Relaxed structures from a DFT study of Sn on Ge's site in GeSi (F-43m); ordered model, neutral

They can include metastable forms, forms that only their symmetry keeps from distorting, and reference structures, such as a clean host or a free molecule. Many lattices were held, and may come from another functional.

A supercell with the defect (31 Ge, 32 Si and 1 Sn atoms), relaxed in r2SCAN:
64
Lattice="0 11.1066 0 -11.1066 0 0 0 0 11.1066" pbc="T T T"
Ge -5.553 0 -0.001
Sn 0.001 0.001 0
Ge -8.307 2.8 0.001
Ge -5.553 5.554 -0.001
Ge 0 5.554 0
Ge -2.799 8.307 0.001
Si -4.167 1.387 1.388
Si -6.93 4.176 1.389
Si -1.388 4.166 1.388
Si -9.719 6.94 1.388
Si -4.177 6.929 1.389
Si -6.941 9.718 1.388
Si -9.644 1.463 1.464
Si -1.464 9.643 1.464
Ge -8.307 0.002 2.799
Ge -2.799 -0.001 2.799
Ge -11.105 2.8 2.799
Ge -5.552 2.778 2.777
Ge -8.329 5.555 2.777
Ge -2.777 5.553 2.777
Ge -5.554 8.33 2.777
Ge -0.001 8.308 2.799
Si -6.93 1.388 4.177
Si -1.388 1.387 4.166
Si -9.718 4.176 4.177
Si -4.165 4.164 4.165
Si -6.943 6.942 4.165
Si -1.389 6.929 4.177
Si -9.719 9.718 4.166
Si -4.177 9.717 4.177
Ge -5.553 0 5.553
Ge 0 0 5.553
Ge -8.329 2.777 5.554
Ge -2.777 2.778 5.552
Ge -5.553 5.554 5.553
Ge 0.001 5.554 5.553
Ge -8.329 8.33 5.552
Ge -2.777 8.33 5.554
Si -9.719 1.387 6.941
Si -4.177 1.388 6.93
Si -6.943 4.164 6.943
Si -1.389 4.176 6.93
Si -9.718 6.929 6.93
Si -4.165 6.942 6.943
Si -6.93 9.717 6.93
Si -1.388 9.718 6.941
Ge -8.307 -0.001 8.307
Ge -2.799 0.002 8.307
Ge -5.554 2.778 8.329
Ge -0.001 2.8 8.307
Ge -8.329 5.553 8.329
Ge -2.777 5.555 8.329
Ge -11.105 8.308 8.307
Ge -5.552 8.33 8.329
Si -1.464 1.463 9.644
Si -9.644 9.643 9.644
Si -6.941 1.387 9.719
Si -9.719 4.165 9.719
Si -4.177 4.176 9.718
Si -6.93 6.929 9.718
Si -1.388 6.94 9.719
Si -4.166 9.718 9.719
Ge -2.799 2.8 11.105
Ge -8.306 8.307 11.105

A supercell with the defect (107 Ge, 108 Si and 1 Sn atoms), relaxed in r2SCAN:
216
Lattice="0 16.6599 0 -16.6599 0 0 0 0 16.6599" pbc="T T T"
Ge -11.103 0 0
Ge -5.556 0 0
Sn 0 0 0
Ge -13.856 2.804 0.001
Ge -8.33 2.778 0
Ge -11.094 5.565 -0.001
Ge -5.565 5.566 0.001
Ge 0 5.557 0
Ge -13.882 8.33 0
Ge -8.33 8.33 0
Ge -2.777 8.33 0
Ge -11.094 11.095 0.001
Ge -5.565 11.095 -0.001
Ge 0 11.104 0
Ge -8.33 13.882 0
Ge -2.804 13.856 0.002
Si -9.717 1.389 1.39
Si -4.168 1.387 1.388
Si -12.476 4.184 1.389
Si -6.943 4.166 1.389
Si -1.388 4.167 1.388
Si -15.271 6.943 1.39
Si -9.713 6.947 1.39
Si -4.167 6.943 1.389
Si -12.494 9.717 1.389
Si -6.947 9.713 1.39
Si -1.39 9.717 1.39
Si -15.273 12.492 1.388
Si -9.717 12.493 1.389
Si -4.184 12.475 1.39
Si -12.493 15.272 1.388
Si -6.943 15.27 1.39
Si -15.194 1.466 1.466
Si -1.467 15.192 1.467
Ge -13.855 0.003 2.804
Ge -8.33 0 2.777
Ge -2.804 -0.002 2.804
Ge -16.657 2.804 2.804
Ge -11.103 2.779 2.778
Ge -5.554 2.777 2.776
Ge -13.881 5.557 2.778
Ge -8.329 5.555 2.778
Ge -2.776 5.554 2.776
Ge -11.105 8.331 2.778
Ge -5.554 8.33 2.778
Ge 0 8.33 2.777
Ge -13.883 11.106 2.776
Ge -8.33 11.106 2.778
Ge -2.778 11.104 2.778
Ge -11.106 13.883 2.776
Ge -5.556 13.882 2.778
Ge -0.002 13.856 2.804
Si -12.476 1.389 4.185
Si -6.943 1.388 4.167
Si -1.388 1.387 4.168
Si -15.271 4.184 4.185
Si -9.717 4.166 4.167
Si -4.165 4.164 4.165
Si -12.494 6.943 4.167
Si -6.942 6.941 4.166
Si -1.389 6.943 4.167
Si -15.271 9.717 4.167
Si -9.719 9.718 4.166
Si -4.167 9.716 4.167
Si -12.495 12.495 4.165
Si -6.944 12.493 4.167
Si -1.39 12.475 4.185
Si -15.273 15.272 4.168
Si -9.717 15.271 4.167
Si -4.185 15.27 4.185
Ge -11.094 -0.001 5.565
Ge -5.565 0.001 5.565
Ge 0 0 5.556
Ge -13.881 2.779 5.557
Ge -8.329 2.778 5.554
Ge -2.776 2.777 5.554
Ge -11.106 5.554 5.554
Ge -5.553 5.553 5.553
Ge -0.001 5.566 5.565
Ge -13.881 8.331 5.554
Ge -8.33 8.33 5.553
Ge -2.778 8.33 5.554
Ge -11.106 11.107 5.553
Ge -5.554 11.106 5.554
Ge 0.001 11.095 5.565
Ge -13.883 13.883 5.554
Ge -8.33 13.882 5.554
Ge -2.778 13.881 5.556
Si -15.271 1.389 6.943
Si -9.713 1.39 6.948
Si -4.167 1.388 6.943
Si -12.493 4.166 6.944
Si -6.942 4.166 6.942
Si -1.389 4.166 6.943
Si -15.27 6.947 6.947
Si -9.718 6.942 6.942
Si -4.166 6.941 6.942
Si -12.494 9.718 6.942
Si -6.942 9.718 6.942
Si -1.39 9.713 6.947
Si -15.271 12.493 6.943
Si -9.719 12.493 6.942
Si -4.167 12.493 6.944
Si -12.494 15.271 6.943
Si -6.947 15.27 6.947
Si -1.39 15.27 6.943
Ge -13.882 0 8.33
Ge -8.33 0 8.33
Ge -2.777 0 8.33
Ge -11.105 2.778 8.33
Ge -5.554 2.778 8.329
Ge 0 2.778 8.33
Ge -13.881 5.555 8.33
Ge -8.33 5.554 8.33
Ge -2.778 5.555 8.329
Ge -11.106 8.33 8.33
Ge -5.553 8.33 8.33
Ge 0 8.33 8.33
Ge -13.881 11.106 8.329
Ge -8.33 11.107 8.33
Ge -2.778 11.106 8.33
Ge -11.105 13.882 8.329
Ge -5.554 13.882 8.33
Ge 0 13.882 8.33
Si -12.494 1.388 9.717
Si -6.947 1.39 9.713
Si -1.39 1.389 9.717
Si -15.271 4.166 9.717
Si -9.719 4.166 9.719
Si -4.167 4.166 9.717
Si -12.494 6.941 9.719
Si -6.942 6.942 9.718
Si -1.39 6.947 9.713
Si -15.27 9.712 9.713
Si -9.718 9.718 9.718
Si -4.166 9.718 9.719
Si -12.494 12.493 9.717
Si -6.942 12.493 9.719
Si -1.389 12.493 9.717
Si -15.271 15.27 9.717
Si -9.713 15.27 9.713
Si -4.167 15.271 9.717
Ge -11.094 0.001 11.094
Ge -5.565 -0.001 11.094
Ge 0 0 11.103
Ge -13.883 2.777 11.105
Ge -8.33 2.778 11.105
Ge -2.778 2.779 11.103
Ge -11.106 5.553 11.106
Ge -5.554 5.554 11.106
Ge 0.001 5.565 11.094
Ge -13.881 8.33 11.105
Ge -8.33 8.33 11.106
Ge -2.778 8.331 11.105
Ge -11.106 11.106 11.106
Ge -5.553 11.107 11.106
Ge -0.001 11.095 11.094
Ge -13.881 13.882 11.103
Ge -8.329 13.882 11.105
Ge -2.776 13.883 11.105
Si -15.273 1.387 12.492
Si -9.717 1.388 12.494
Si -4.185 1.389 12.476
Si -12.495 4.164 12.495
Si -6.944 4.166 12.493
Si -1.389 4.184 12.476
Si -15.271 6.943 12.494
Si -9.719 6.941 12.494
Si -4.167 6.943 12.494
Si -12.493 9.716 12.493
Si -6.942 9.718 12.494
Si -1.389 9.717 12.494
Si -15.271 12.475 12.476
Si -9.717 12.493 12.494
Si -4.165 12.495 12.495
Si -12.476 15.27 12.476
Si -6.943 15.271 12.494
Si -1.388 15.272 12.493
Ge -13.856 -0.001 13.856
Ge -8.33 0 13.882
Ge -2.804 0.003 13.855
Ge -11.105 2.777 13.883
Ge -5.557 2.779 13.881
Ge -0.001 2.804 13.856
Ge -13.883 5.554 13.883
Ge -8.33 5.555 13.881
Ge -2.778 5.557 13.881
Ge -11.105 8.33 13.881
Ge -5.554 8.331 13.881
Ge 0 8.33 13.882
Ge -13.881 11.103 13.881
Ge -8.329 11.106 13.881
Ge -2.776 11.106 13.883
Ge -16.657 13.856 13.855
Ge -11.103 13.882 13.881
Ge -5.554 13.883 13.883
Si -1.466 1.466 15.194
Si -15.194 15.193 15.194
Si -12.492 1.387 15.273
Si -6.943 1.389 15.271
Si -15.273 4.167 15.273
Si -9.717 4.166 15.271
Si -4.185 4.184 15.271
Si -12.494 6.943 15.271
Si -6.947 6.947 15.27
Si -1.39 6.943 15.271
Si -15.271 9.717 15.271
Si -9.713 9.712 15.27
Si -4.167 9.717 15.271
Si -12.476 12.475 15.271
Si -6.943 12.493 15.271
Si -1.388 12.492 15.273
Si -9.717 15.27 15.271
Si -4.168 15.272 15.273
Ge -2.804 2.804 16.657
Ge -13.855 13.856 16.657

A supercell with the defect (31 Ge, 32 Si and 1 Sn atoms), relaxed in HSE06 with r2SCAN's correction to the forces for the k-mesh:
64
Lattice="0 11.0927 0 -11.0927 0 0 0 0 11.0927" pbc="T T T"
Ge -5.546 0.001 -0.001
Sn 0.001 0.001 -0.001
Ge -8.296 2.797 0
Ge -5.546 5.547 -0.001
Ge 0.001 5.547 -0.001
Ge -2.795 8.297 0
Si -4.162 1.385 1.387
Si -6.922 4.171 1.388
Si -1.387 4.16 1.387
Si -9.708 6.931 1.387
Si -4.172 6.921 1.388
Si -6.933 9.706 1.387
Si -9.632 1.46 1.462
Si -1.462 9.631 1.462
Ge -8.296 0.002 2.795
Ge -2.795 0 2.795
Ge -11.091 2.797 2.795
Ge -5.545 2.774 2.773
Ge -8.319 5.548 2.773
Ge -2.773 5.546 2.773
Ge -5.547 8.32 2.773
Ge 0 8.298 2.795
Si -6.922 1.386 4.172
Si -1.387 1.385 4.162
Si -9.706 4.171 4.172
Si -4.16 4.159 4.16
Si -6.934 6.933 4.16
Si -1.388 6.921 4.172
Si -9.708 9.706 4.162
Si -4.172 9.705 4.172
Ge -5.546 0.001 5.546
Ge 0.001 0.001 5.546
Ge -8.319 2.774 5.547
Ge -2.773 2.774 5.545
Ge -5.546 5.547 5.546
Ge 0.001 5.547 5.546
Ge -8.319 8.32 5.545
Ge -2.773 8.32 5.547
Si -9.708 1.385 6.933
Si -4.172 1.386 6.922
Si -6.934 4.158 6.934
Si -1.388 4.171 6.922
Si -9.706 6.921 6.922
Si -4.16 6.933 6.934
Si -6.922 9.705 6.922
Si -1.387 9.706 6.933
Ge -8.296 0 8.296
Ge -2.795 0.002 8.296
Ge -5.547 2.774 8.319
Ge 0 2.797 8.296
Ge -8.319 5.546 8.319
Ge -2.773 5.548 8.319
Ge -11.091 8.298 8.296
Ge -5.545 8.32 8.319
Si -1.462 1.46 9.632
Si -9.632 9.631 9.632
Si -6.933 1.385 9.708
Si -9.708 4.16 9.708
Si -4.172 4.171 9.706
Si -6.922 6.921 9.706
Si -1.387 6.931 9.708
Si -4.162 9.706 9.708
Ge -2.795 2.797 11.091
Ge -8.296 8.297 11.091

A supercell with the defect (31 Ge, 32 Si and 1 Sn atoms), relaxed in PBEsol with r2SCAN's correction to the forces for the k-mesh:
64
Lattice="0 11.1205 0 -11.1205 0 0 0 0 11.1205" pbc="T T T"
Ge -5.56 0.001 -0.001
Sn 0.001 0.001 -0.001
Ge -8.317 2.803 0
Ge -2.802 2.803 -0.001
Ge -5.559 5.561 -0.001
Ge 0.001 5.561 -0.001
Ge -8.317 8.318 -0.001
Ge -2.802 8.318 0
Si -4.172 1.389 1.39
Si -6.939 4.181 1.391
Si -1.39 4.171 1.39
Si -9.732 6.949 1.39
Si -4.182 6.938 1.391
Si -6.95 9.731 1.39
Si -9.658 1.463 1.464
Si -1.464 9.657 1.464
Ge -8.317 0.001 2.802
Ge -2.802 0 2.802
Ge -5.559 2.781 2.78
Ge 0.001 2.803 2.802
Ge -8.34 5.562 2.78
Ge -2.78 5.56 2.78
Ge -5.56 8.341 2.78
Ge 0 8.318 2.802
Si -6.94 1.39 4.182
Si -1.39 1.389 4.172
Si -9.731 4.181 4.182
Si -4.17 4.169 4.17
Si -1.391 6.938 4.182
Si -6.951 6.95 4.17
Si -9.732 9.73 4.172
Si -4.182 9.729 4.182
Ge -5.559 0 5.559
Ge 0.001 0.001 5.56
Ge -8.34 2.781 5.561
Ge -2.78 2.781 5.559
Ge -5.56 5.561 5.56
Ge 0 5.561 5.559
Ge -8.34 8.341 5.559
Ge -2.78 8.341 5.56
Si -4.182 1.39 6.939
Si -1.391 4.181 6.939
Si -9.731 6.938 6.94
Si -6.939 9.729 6.939
Si -1.39 9.731 6.95
Si -9.732 1.389 6.95
Si -6.952 4.169 6.951
Si -4.17 6.95 6.951
Ge -8.317 0 8.317
Ge -2.802 0.001 8.317
Ge -5.561 2.781 8.34
Ge 0 2.803 8.317
Ge -8.34 5.56 8.34
Ge -2.78 5.562 8.34
Ge -5.559 8.341 8.339
Ge 0.001 8.319 8.318
Si -6.95 1.389 9.732
Si -1.464 1.463 9.658
Si -9.732 4.17 9.732
Si -4.182 4.181 9.731
Si -6.939 6.938 9.73
Si -1.39 6.949 9.732
Si -9.658 9.657 9.658
Si -4.172 9.73 9.732
